Relaxed structures: HfRhGe

Biaxial strain was applied to HfRhGe in the (0001) plane. Positive strain is tensile. Indices refer to the conventional cell of the ordered crystal (P-62m). The atoms and the rest of the lattice relaxed, so that the only stress is the imposed one.

HfRhGe (P-62m), unstable to distortion according to a learned potential, relaxed in PBEsol (GPAW):
{"group": "P-62m", "cell": {"a": 6.556, "c": 3.898}, "sites": [["Ge", "1b", 0, 0, 0.5], ["Ge", "2c", "1/3", "2/3", 0], ["Hf", "3g", 0, 0.5755, 0.5], ["Rh", "3f", 0, 0.2474, 0]]}

HfRhGe (P-62m), -2% biaxial strain in the (0001) plane, relaxed in PBEsol (GPAW):
{"group": "P-62m", "cell": {"a": 6.425, "c": 3.989}, "sites": [["Ge", "1b", 0, 0, 0.5], ["Ge", "2c", "1/3", "2/3", 0], ["Hf", "3g", 0, 0.5714, 0.5], ["Rh", "3f", 0, 0.2461, 0]]}

HfRhGe (P-62m), -1% biaxial strain in the (0001) plane, relaxed in PBEsol (GPAW):
{"group": "P-62m", "cell": {"a": 6.491, "c": 3.946}, "sites": [["Ge", "1b", 0, 0, 0.5], ["Ge", "2c", "1/3", "2/3", 0], ["Hf", "3g", 0, 0.5733, 0.5], ["Rh", "3f", 0, 0.2467, 0]]}

HfRhGe (P-62m), +1% biaxial strain in the (0001) plane, relaxed in r2SCAN (VASP):
{"group": "P-62m", "cell": {"a": 6.635, "c": 3.865}, "sites": [["Ge", "1b", 0, 0, 0.5], ["Ge", "2c", "1/3", "2/3", 0], ["Hf", "3g", 0, 0.5761, 0.5], ["Rh", "3f", 0, 0.2492, 0]]}

HfRhGe (P-62m), +1% biaxial strain in the (0001) plane, relaxed in PBEsol (GPAW):
{"group": "P-62m", "cell": {"a": 6.622, "c": 3.849}, "sites": [["Ge", "1b", 0, 0, 0.5], ["Ge", "2c", "1/3", "2/3", 0], ["Hf", "3g", 0, 0.5775, 0.5], ["Rh", "3f", 0, 0.2482, 0]]}

HfRhGe (P-62m), +2% biaxial strain in the (0001) plane, relaxed in r2SCAN (VASP):
{"group": "P-62m", "cell": {"a": 6.701, "c": 3.816}, "sites": [["Ge", "1b", 0, 0, 0.5], ["Ge", "2c", "1/3", "2/3", 0], ["Hf", "3g", 0, 0.5782, 0.5], ["Rh", "3f", 0, 0.2501, 0]]}

HfRhGe (P-62m), +2% biaxial strain in the (0001) plane, relaxed in PBEsol (GPAW):
{"group": "P-62m", "cell": {"a": 6.687, "c": 3.799}, "sites": [["Ge", "1b", 0, 0, 0.5], ["Ge", "2c", "1/3", "2/3", 0], ["Hf", "3g", 0, 0.5796, 0.5], ["Rh", "3f", 0, 0.2492, 0]]}

HfRhGe (P-62m), +2% biaxial strain in the (0001) plane, other dimensions held, relaxed in r2SCAN (VASP):
{"group": "P-62m", "cell": {"a": 6.701, "c": 3.914}, "sites": [["Ge", "1b", 0, 0, 0.5], ["Ge", "2c", "1/3", "2/3", 0], ["Hf", "3g", 0, 0.575, 0.5], ["Rh", "3f", 0, 0.2496, 0]]}

HfRhGe (P-62m), +2% biaxial strain in the (0001) plane, other dimensions held, relaxed in PBEsol (GPAW):
{"group": "P-62m", "cell": {"a": 6.687, "c": 3.898}, "sites": [["Ge", "1b", 0, 0, 0.5], ["Ge", "2c", "1/3", "2/3", 0], ["Hf", "3g", 0, 0.5766, 0.5], ["Rh", "3f", 0, 0.2484, 0]]}
